Relaxed structures: BiCoO3

In BiCoO3 at 6 GPa, every Co atom was replaced by Cr, Mn or Ni. Each began in the structure of BiCoO3, and the atoms and the lattice relaxed at 6 GPa within its symmetry.

BiCoO3 (P4mm), at 6 GPa, relaxed in PBEsol (VASP):
{"group": "P4mm", "cell": {"a": 3.669, "c": 3.963}, "sites": [["Bi", "1a", 0, 0, 0.0633], ["Co", "1b", 0.5, 0.5, 0.6181], ["O", "1b", 0.5, 0.5, 0.1558], ["O", "2c", 0, 0.5, 0.6957]]}

BiCrO3 (P4mm), at 6 GPa, spin-polarized, relaxed in PBEsol (VASP):
{"group": "P4mm", "cell": {"a": 3.797, "c": 3.932}, "sites": [["Bi", "1a", 0, 0, 0.058], ["Cr", "1b", 0.5, 0.5, 0.6296], ["O", "1b", 0.5, 0.5, 0.1512], ["O", "2c", 0, 0.5, 0.6949]]}

BiMnO3 (P4mm), at 6 GPa, spin-polarized, relaxed in PBEsol (VASP):
{"group": "P4mm", "cell": {"a": 3.819, "c": 3.893}, "sites": [["Bi", "1a", 0, 0, 0.0566], ["Mn", "1b", 0.5, 0.5, 0.6397], ["O", "1b", 0.5, 0.5, 0.1543], ["O", "2c", 0, 0.5, 0.689]]}

BiNiO3 (P4mm), at 6 GPa, relaxed in PBEsol (VASP):
{"group": "P4mm", "cell": {"a": 3.694, "c": 3.946}, "sites": [["Bi", "1a", 0, 0, 0.0651], ["Ni", "1b", 0.5, 0.5, 0.627], ["O", "1b", 0.5, 0.5, 0.1466], ["O", "2c", 0, 0.5, 0.6949]]}
